Relaxed structures: TiZr2Ta5Si4

A uniaxial stress strained TiZr2Ta5Si4 along [010]. Positive strain is tensile. Indices refer to the conventional cell of the ordered crystal (Cmm2). The atoms and the rest of the lattice relaxed, so that the only stress is the imposed one.

TiZr2Ta5Si4 (Cmm2), relaxed in LDA (SIESTA):
{"group": "Cmm2", "cell": {"a": 5.053, "b": 8.825, "c": 8.625}, "sites": [["Si", "4c", 0.25, 0.25, 0.4964], ["Si", "4c", 0.25, 0.25, 0.9976], ["Ta", "2a", 0, 0, 0.9142], ["Ta", "4e", 0, 0.1584, 0.2484], ["Ta", "4e", 0, 0.3412, 0.7487], ["Ti", "2b", 0, 0.5, 0.4169], ["Zr", "2a", 0, 0, 0.5908], ["Zr", "2b", 0, 0.5, 0.096]]}

TiZr2Ta5Si4 (Cmm2), -1% uniaxial strain along [010], relaxed in r2SCAN (VASP):
{"group": "Cmm2", "cell": {"a": 5.121, "b": 8.864, "c": 8.772}, "sites": [["Si", "4c", 0.25, 0.25, 0.4965], ["Si", "4c", 0.25, 0.25, 0.9977], ["Ta", "2a", 0, 0, 0.9142], ["Ta", "4e", 0, 0.1595, 0.2486], ["Ta", "4e", 0, 0.34, 0.7487], ["Ti", "2b", 0, 0.5, 0.4169], ["Zr", "2a", 0, 0, 0.5906], ["Zr", "2b", 0, 0.5, 0.0953]]}

TiZr2Ta5Si4 (Cmm2), -1% uniaxial strain along [010], relaxed in PBEsol (VASP):
{"group": "Cmm2", "cell": {"a": 5.102, "b": 8.8, "c": 8.72}, "sites": [["Si", "4c", 0.25, 0.25, 0.4963], ["Si", "4c", 0.25, 0.25, 0.9978], ["Ta", "2a", 0, 0, 0.9137], ["Ta", "4e", 0, 0.1591, 0.2485], ["Ta", "4e", 0, 0.3403, 0.7486], ["Ti", "2b", 0, 0.5, 0.4171], ["Zr", "2a", 0, 0, 0.591], ["Zr", "2b", 0, 0.5, 0.0961]]}

TiZr2Ta5Si4 (Cmm2), -1% uniaxial strain along [010], relaxed in LDA (SIESTA):
{"group": "Cmm2", "cell": {"a": 5.07, "b": 8.736, "c": 8.642}, "sites": [["Si", "4c", 0.25, 0.25, 0.4962], ["Si", "4c", 0.25, 0.25, 0.9976], ["Ta", "2a", 0, 0, 0.9137], ["Ta", "4e", 0, 0.1588, 0.2484], ["Ta", "4e", 0, 0.3408, 0.7486], ["Ti", "2b", 0, 0.5, 0.4165], ["Zr", "2a", 0, 0, 0.5916], ["Zr", "2b", 0, 0.5, 0.0968]]}

TiZr2Ta5Si4 (Cmm2), -2% uniaxial strain along [010], relaxed in r2SCAN (VASP):
{"group": "Cmm2", "cell": {"a": 5.137, "b": 8.775, "c": 8.788}, "sites": [["Si", "4c", 0.25, 0.25, 0.4963], ["Si", "4c", 0.25, 0.25, 0.9977], ["Ta", "2a", 0, 0, 0.9137], ["Ta", "4e", 0, 0.1599, 0.2486], ["Ta", "4e", 0, 0.3397, 0.7486], ["Ti", "2b", 0, 0.5, 0.4165], ["Zr", "2a", 0, 0, 0.5913], ["Zr", "2b", 0, 0.5, 0.0961]]}

TiZr2Ta5Si4 (Cmm2), -2% uniaxial strain along [010], relaxed in PBEsol (VASP):
{"group": "Cmm2", "cell": {"a": 5.118, "b": 8.711, "c": 8.737}, "sites": [["Si", "4c", 0.25, 0.25, 0.4961], ["Si", "4c", 0.25, 0.25, 0.9977], ["Ta", "2a", 0, 0, 0.9131], ["Ta", "4e", 0, 0.1596, 0.2485], ["Ta", "4e", 0, 0.3399, 0.7486], ["Ti", "2b", 0, 0.5, 0.4165], ["Zr", "2a", 0, 0, 0.5917], ["Zr", "2b", 0, 0.5, 0.0968]]}

TiZr2Ta5Si4 (Cmm2), -2% uniaxial strain along [010], relaxed in LDA (SIESTA):
{"group": "Cmm2", "cell": {"a": 5.086, "b": 8.648, "c": 8.659}, "sites": [["Si", "4c", 0.25, 0.25, 0.496], ["Si", "4c", 0.25, 0.25, 0.9975], ["Ta", "2a", 0, 0, 0.9132], ["Ta", "4e", 0, 0.1592, 0.2484], ["Ta", "4e", 0, 0.3404, 0.7486], ["Ti", "2b", 0, 0.5, 0.4159], ["Zr", "2a", 0, 0, 0.5923], ["Zr", "2b", 0, 0.5, 0.0975]]}

TiZr2Ta5Si4 (Cmm2), -3% uniaxial strain along [010], relaxed in r2SCAN (VASP):
{"group": "Cmm2", "cell": {"a": 5.153, "b": 8.685, "c": 8.806}, "sites": [["Si", "4c", 0.25, 0.25, 0.4961], ["Si", "4c", 0.25, 0.25, 0.9976], ["Ta", "2a", 0, 0, 0.9132], ["Ta", "4e", 0, 0.1603, 0.2487], ["Ta", "4e", 0, 0.3394, 0.7486], ["Ti", "2b", 0, 0.5, 0.4159], ["Zr", "2a", 0, 0, 0.592], ["Zr", "2b", 0, 0.5, 0.0968]]}

TiZr2Ta5Si4 (Cmm2), -3% uniaxial strain along [010], relaxed in PBEsol (VASP):
{"group": "Cmm2", "cell": {"a": 5.133, "b": 8.622, "c": 8.756}, "sites": [["Si", "4c", 0.25, 0.25, 0.4959], ["Si", "4c", 0.25, 0.25, 0.9977], ["Ta", "2a", 0, 0, 0.9126], ["Ta", "4e", 0, 0.1601, 0.2485], ["Ta", "4e", 0, 0.3395, 0.7485], ["Ti", "2b", 0, 0.5, 0.4159], ["Zr", "2a", 0, 0, 0.5925], ["Zr", "2b", 0, 0.5, 0.0976]]}

TiZr2Ta5Si4 (Cmm2), -3% uniaxial strain along [010], relaxed in LDA (SIESTA):
{"group": "Cmm2", "cell": {"a": 5.102, "b": 8.56, "c": 8.677}, "sites": [["Si", "4c", 0.25, 0.25, 0.4959], ["Si", "4c", 0.25, 0.25, 0.9975], ["Ta", "2a", 0, 0, 0.9127], ["Ta", "4e", 0, 0.1597, 0.2485], ["Ta", "4e", 0, 0.3401, 0.7485], ["Ti", "2b", 0, 0.5, 0.4154], ["Zr", "2a", 0, 0, 0.5931], ["Zr", "2b", 0, 0.5, 0.0983]]}

TiZr2Ta5Si4 (Cmm2), -3% uniaxial strain along [010], other dimensions held, relaxed in r2SCAN (VASP):
{"group": "Cmm2", "cell": {"a": 5.104, "b": 8.685, "c": 8.758}, "sites": [["Si", "4c", 0.25, 0.25, 0.4962], ["Si", "4c", 0.25, 0.25, 0.9977], ["Ta", "2a", 0, 0, 0.913], ["Ta", "4e", 0, 0.1601, 0.2488], ["Ta", "4e", 0, 0.3395, 0.7486], ["Ti", "2b", 0, 0.5, 0.4158], ["Zr", "2a", 0, 0, 0.5917], ["Zr", "2b", 0, 0.5, 0.0969]]}

TiZr2Ta5Si4 (Cmm2), -3% uniaxial strain along [010], other dimensions held, relaxed in PBEsol (VASP):
{"group": "Cmm2", "cell": {"a": 5.086, "b": 8.622, "c": 8.703}, "sites": [["Si", "4c", 0.25, 0.25, 0.496], ["Si", "4c", 0.25, 0.25, 0.9978], ["Ta", "2a", 0, 0, 0.9125], ["Ta", "4e", 0, 0.1598, 0.2486], ["Ta", "4e", 0, 0.3397, 0.7486], ["Ti", "2b", 0, 0.5, 0.4158], ["Zr", "2a", 0, 0, 0.5922], ["Zr", "2b", 0, 0.5, 0.0976]]}

TiZr2Ta5Si4 (Cmm2), -3% uniaxial strain along [010], other dimensions held, relaxed in LDA (SIESTA):
{"group": "Cmm2", "cell": {"a": 5.053, "b": 8.56, "c": 8.625}, "sites": [["Si", "4c", 0.25, 0.25, 0.4959], ["Si", "4c", 0.25, 0.25, 0.9976], ["Ta", "2a", 0, 0, 0.9125], ["Ta", "4e", 0, 0.1594, 0.2485], ["Ta", "4e", 0, 0.3402, 0.7485], ["Ti", "2b", 0, 0.5, 0.4153], ["Zr", "2a", 0, 0, 0.5927], ["Zr", "2b", 0, 0.5, 0.0983]]}
